Relaxed structures: Zr5C3Si2

In Zr5C3Si2, one Si atom in 6 was replaced by Al or As. All runs used one cell of 30 atoms, in which the atoms and the lattice relaxed.

Zr5C3Si2 (C2/m), relaxed in LDA:
{"group": "C2/m", "cell": {"a": 5.682, "b": 3.281, "c": 16.146, "beta": 96.71}, "sites": [["C", "2a", 0, 0, 0], ["C", "4i", 0.1382, 0, 0.414], ["Si", "4i", 0.0971, 0.5, 0.791], ["Zr", "2d", 0, 0.5, 0.5], ["Zr", "4i", 0.1927, 0.5, 0.079], ["Zr", "4i", 0.22, 0, 0.6614]]}

Al substituting for Si in Zr5C3Si2 (C2/m), 1 in 6, relaxed in LDA:
30
Lattice="-0.0004 5.6805 -0.0006 4.9192 -2.8406 -0.0006 -1.6364 -0.9448 -16.1901" pbc="T T T"
C 1.643 -0.946 -16.151
C 0.003 1.896 -16.152
C 3.282 1.895 -16.152
Zr 0.004 0.003 -14.887
Zr 3.284 0.002 -14.888
Zr 1.643 2.842 -14.888
Si 3.274 -1.897 -12.796
Si 1.65 0.947 -12.796
Si 0.005 3.796 -12.796
Zr -0.001 0.001 -10.707
Zr 3.28 -0.001 -10.708
Zr 1.64 2.84 -10.707
C 1.642 -0.947 -9.502
C 0.001 1.894 -9.503
C 3.28 1.895 -9.503
Zr 3.281 -1.893 -8.122
Zr 1.641 0.948 -8.123
Zr 0.001 3.788 -8.123
C 0.002 0.001 -6.739
C 3.281 0.001 -6.74
C 1.641 2.841 -6.74
Zr 1.628 -0.937 -5.539
Zr 0.018 1.904 -5.539
Zr 3.282 1.878 -5.539
Al 3.283 -1.892 -3.379
Si 1.638 0.945 -3.384
Si -0.003 3.787 -3.384
Zr 1.623 -0.938 -1.224
Zr 0.016 1.903 -1.223
Zr 3.279 1.874 -1.225

As substituting for Si in Zr5C3Si2 (C2/m), 1 in 6, relaxed in LDA:
30
Lattice="-0.0014 5.6959 -0.0013 4.9321 -2.8491 -0.0013 -1.6373 -0.9453 -15.9732" pbc="T T T"
Zr 0.008 0.005 -14.724
Zr 3.296 0.004 -14.725
Zr 1.651 2.852 -14.726
Si 3.29 -1.898 -12.642
Si 1.652 0.947 -12.641
Si 0.002 3.806 -12.641
Zr 0.001 0.001 -10.561
Zr 3.289 0 -10.562
Zr 1.644 2.848 -10.563
C 1.646 -0.948 -9.355
C 0.003 1.9 -9.355
C 3.289 1.899 -9.356
Zr 3.291 -1.898 -7.979
Zr 1.647 0.951 -7.98
Zr 0.002 3.799 -7.98
C 0.003 0.003 -6.598
C 3.292 0.001 -6.6
C 1.648 2.85 -6.599
Zr 1.652 -0.948 -5.395
Zr 0.003 1.9 -5.396
Zr 3.292 1.904 -5.396
As 3.29 -1.898 -3.343
Si 1.646 0.947 -3.34
Si -0.002 3.801 -3.34
Zr 1.643 -0.952 -1.276
Zr -0.003 1.897 -1.276
Zr 3.285 1.898 -1.277
C 0 0 -0.016
C 3.288 -0.001 -0.017
C 1.643 2.847 -0.017
